Relaxed structures: Sr2BiNbO6

In Sr2BiNbO6, every Sr atom was replaced by Ba or Pb. Each began in the structure of Sr2BiNbO6, and the atoms and the lattice relaxed within its symmetry.

Pb2BiNbO6 (P4/mmm), unstable to distortion according to a learned potential, relaxed in PBE (Quantum ESPRESSO):
{"group": "P4/mmm", "cell": {"a": 4.28, "c": 8.52}, "sites": [["Bi", "1a", 0, 0, 0], ["Nb", "1b", 0, 0, 0.5], ["O", "2e", 0, 0.5, 0.5], ["O", "2f", 0, 0.5, 0], ["O", "2g", 0, 0, 0.2741], ["Pb", "2h", 0.5, 0.5, 0.2498]]}

Ba2BiNbO6 (P4/mmm), held on the lattice of Sr2BiNbO6, relaxed in PBE (Quantum ESPRESSO):
{"group": "P4/mmm", "cell": {"a": 4.277, "c": 8.508}, "sites": [["Ba", "2h", 0.5, 0.5, 0.2528], ["Bi", "1a", 0, 0, 0], ["Nb", "1b", 0, 0, 0.5], ["O", "2e", 0, 0.5, 0.5], ["O", "2f", 0, 0.5, 0], ["O", "2g", 0, 0, 0.2746]]}
